Relaxed structures: CuGaSe2

In CuGaSe2, a fraction x of the Cu atoms was replaced by Ag. Every composition used one cell of 8 atoms with 2 of these sites, and the atoms and the lattice relaxed.

CuGaSe2 (I-42d), relaxed in LDA (Quantum ESPRESSO):
{"group": "I-42d", "cell": {"a": 5.51, "c": 10.965}, "sites": [["Cu", "4a", 0, 0, 0], ["Ga", "4b", 0, 0, 0.5], ["Se", "8d", 0.2409, 0.75, 0.125]]}

CuGaSe2 (I-42d), relaxed in MS1 (VASP):
{"group": "I-42d", "cell": {"a": 5.622, "c": 11.127}, "sites": [["Cu", "4a", 0, 0, 0], ["Ga", "4b", 0, 0, 0.5], ["Se", "8d", 0.244, 0.75, 0.125]]}

CuAgGa2Se4 (I-4), relaxed in r2SCAN (VASP):
{"group": "I-4", "cell": {"a": 5.785, "c": 11.151}, "sites": [["Ag", "2c", 0, 0.5, 0.25], ["Cu", "2a", 0, 0, 0], ["Ga", "2b", 0, 0, 0.5], ["Ga", "2d", 0, 0.5, 0.75], ["Se", "8g", 0.2352, 0.2637, 0.8818]]}

CuAgGa2Se4 (I-4), relaxed in LDA (Quantum ESPRESSO):
{"group": "I-4", "cell": {"a": 5.655, "c": 11.065}, "sites": [["Ag", "2c", 0, 0.5, 0.25], ["Cu", "2a", 0, 0, 0], ["Ga", "2b", 0, 0, 0.5], ["Ga", "2d", 0, 0.5, 0.75], ["Se", "8g", 0.2355, 0.2568, 0.8815]]}

CuAgGa2Se4 (I-4), relaxed in MS1 (VASP):
{"group": "I-4", "cell": {"a": 5.789, "c": 11.207}, "sites": [["Ag", "2c", 0, 0.5, 0.25], ["Cu", "2a", 0, 0, 0], ["Ga", "2b", 0, 0, 0.5], ["Ga", "2d", 0, 0.5, 0.75], ["Se", "8g", 0.2354, 0.261, 0.8816]]}

AgGaSe2 (I-42d), relaxed in LDA (Quantum ESPRESSO):
{"group": "I-42d", "cell": {"a": 5.836, "c": 11.027}, "sites": [["Ag", "4a", 0, 0, 0], ["Ga", "4b", 0, 0, 0.5], ["Se", "8d", 0.2268, 0.75, 0.625]]}
